Relaxed structures: Sc2GeSiO7

In Sc2GeSiO7, a fraction x of the Sc atoms was replaced by Lu. Every composition used one cell of 11 atoms with 2 of these sites, and the atoms and the lattice relaxed.

LuScGeSiO7 (P1), relaxed in r2SCAN (VASP):
11
Lattice="3.3727 -4.3867 -0.0281 3.3261 4.3517 -0.0092 -0.9691 0.0156 4.7105" pbc="T T T"
Lu 3.363 -1.773 -0.007
O 1.307 -1.473 0.993
O 1.519 1.404 0.968
O 3.755 -0.058 1.35
Ge 1.127 -0.006 1.922
O 2.824 -4.055 2.278
Si 4.619 -0.005 2.739
O 1.904 -0.041 3.474
O 4.487 -1.379 3.622
O 4.252 1.29 3.681
Sc 2.379 1.622 4.674

Lu2GeSiO7 (Cm), relaxed in r2SCAN (VASP):
{"group": "Cm", "cell": {"a": 6.828, "b": 8.931, "c": 4.847, "beta": 102.13}, "sites": [["Ge", "2a", 0.2257, 0, 0.4095], ["Lu", "4b", 0.0015, 0.3069, 0.9986], ["O", "2a", 0.1056, 0.5, 0.2934], ["O", "2a", 0.3903, 0, 0.7352], ["O", "2a", 0.4887, 0.5, 0.4918], ["O", "4b", 0.2419, 0.1616, 0.2128], ["O", "4b", 0.2641, 0.3496, 0.7795], ["Si", "2a", 0.2746, 0.5, 0.5882]]}
